Tetragonal Co3PtNi2 from first principles

The starting structure is a calculated one from the Alexandria database (agm005640935).

How was it computed?
The geometry is from PBEsol (our DFT code, 420 eV cutoff) under symmetry constraints. Single-point runs followed with LDA+SOC (VASP). Values from the machine-learned potential PET-OMat-S follow a separate relaxation.

Computing times, on virtual CPUs of a shared AMD EPYC server
Method | k-points | One run
PBEsol (our DFT code) | 9×9×9 | 98 s on 2 CPUs
LDA+SOC (VASP) | 9×9×9 | not given
r2SCAN (our DFT code) | 9×9×9 | 93 s on 2 CPUs
PET-OMat-S | n/a | under 1 s on 1 CPU
PBEsol+DMFT (w2dynamics) | 10×10×10 | not given
One run is the wall time to compute the 12-atom cell from scratch, at fixed geometry with those k-points, plus any analysis of its bands, orbitals and charges, which differs between methods. DMFT's k-points and times are for primitive cells, which can have fewer atoms, and one run covers its bands and all the iterations of its loop.

The density of states is a broadened average over interpolated bands, and can be 20% or more from the value at the Fermi level itself. Bulk Co3PtNi2 was computed with parallel spins. At its relaxed geometry under PBEsol, the lower of two antiparallel starts ends about 40 meV per magnetic atom higher, and no other order was tried.

Where are the atoms?
{"space_group": "I41/amd (No. 141, origin choice 1)", "abc_angstrom": [3.589, 3.589, 21.028], "angles": [90, 90, 90], "sites": [["Co", "4b", 0, 0, 0.5], ["Co", "8e", 0, 0, 0.1641], ["Ni", "8e", 0, 0, 0.3356], ["Pt", "4a", 0, 0, 0]]}

What does the calculation predict?
Property | PBEsol | LDA+SOC | PET-OMat-S
Formation energy (eV/atom) | −0.026 | n/a | −0.034
Spin moment per atom (μB) | 1.14 | 1.08 | n/a
Volume per atom (Å³) | 11.28 | n/a | 11.71
Bulk modulus (GPa) | 240 | n/a | 168
Density of states within 0.4 eV of E_F (states/eV per atom) | 1.17 | 1.30 | n/a

It has no band gap in PBEsol, and the states at the Fermi level are mainly Co d and Ni d. r2SCAN in our DFT code disagrees on the density of states within 0.4 eV of E_F, giving 0.81 states/eV per atom. Dynamical mean-field theory (PBEsol+DMFT in w2dynamics; U = 7.3 eV and J = 0.88 eV on Co d; U = 8.5 eV and J = 0.93 eV on Ni d) describes the paramagnet at 600 K. Such results depend on U and J. The paramagnet is a metal whose quasiparticles are damped, so its mass enhancement is rough. It has a mass enhancement of 2.7 and unscreened d moments of up to 1.1 μB.

What is known of its stability?
At 0 K, PBEsol finds no imaginary vibration at the zone centre.